Tetragonal HfCo2P2 from first principles

This crystal was built from ZrCo2P2 (I4/mmm) by replacing Zr by Hf.

Structure relaxed by PBEsol in the program VASP. Also run on that structure: the hybrid HSE06 (VASP). Relaxed separately: the machine-learned potential MACE-MPA-0.

Computing times, on virtual CPUs of a shared Intel Xeon server
Method | k-points | One run
PBEsol (VASP) | 10×10×10 | not given
r2SCAN (GPAW) | 10×10×10 | 5.3 min on 8 CPUs
HSE06 (VASP) | 8×8×8 | not given
MACE-MPA-0 | n/a | under 1 s on 1 CPU
PBEsol+DMFT (w2dynamics) | 16×16×16 | not given
One run is the wall time to compute the 5-atom cell from scratch, at fixed geometry with those k-points, plus any analysis of its bands, orbitals and charges, which differs between methods. HSE06 (VASP) takes its exact exchange from every second k-point along each axis. DMFT's k-points and times are for primitive cells, which can have fewer atoms, and one run covers its bands and all the iterations of its loop.

The formation energy's elemental references include orthorhombic P. The anisotropy is the energy with the spins across an axis, as a mean over such directions, less that with them along it. Here that axis is the crystal's main axis of symmetry. It is the spin-orbit part alone, with no dipolar or shape energy, for a perfectly ordered crystal at 0 K, from the magnetic force theorem on a finer k-mesh than the one listed (in the first method, 18×18×18). In tests on 17 metals, PBEsol gave the measured sign for 16, but came within a factor of two for only 10. HSE06 tends to make a metal's bands too wide and its moments too large, so a GGA is often nearer to measurement. Bulk HfCo2P2 was computed with parallel spins. At its relaxed geometry under PBEsol, the lower of two antiparallel starts ends within 15 meV per magnetic atom, so the true order is left open.

data_HfCo2P2
_symmetry_space_group_name_H-M 'I4/mmm'
_symmetry_Int_Tables_number 139
_cell_length_a 3.652
_cell_length_b 3.652
_cell_length_c 9.188
_cell_angle_alpha 90
_cell_angle_beta 90
_cell_angle_gamma 90
loop_
_atom_site_label
_atom_site_fract_x
_atom_site_fract_y
_atom_site_fract_z
P1 0 0 0.3794
Co1 0 0.5 0.25
Hf1 0 0 0

Property | Method and value
Formation energy (eV/atom) | PBEsol gives −0.981, MACE-MPA-0 gives −0.849
Spin moment per atom (μB) | PBEsol gives 0.18, HSE06 gives 0.32
Volume per atom (Å³) | PBEsol gives 12.25, MACE-MPA-0 gives 12.52
Magnetocrystalline anisotropy (positive for an easy axis), in meV/atom | PBEsol gives 0.030

It has no band gap in PBEsol, and the states at the Fermi level are mainly Co d. It has none in HSE06 either. Dynamical mean-field theory (PBEsol+DMFT in w2dynamics; U = 7.3 eV and J = 0.88 eV on Co d; a static U of 2 eV on P p) describes the paramagnet at 600 K. Such results depend on U and J, and some true Mott insulators stay metals. The paramagnet is a Fermi liquid. It has a mass enhancement of 1.4 and no large unscreened d moment.

At 0 K, PBEsol finds no imaginary vibration at the zone centre.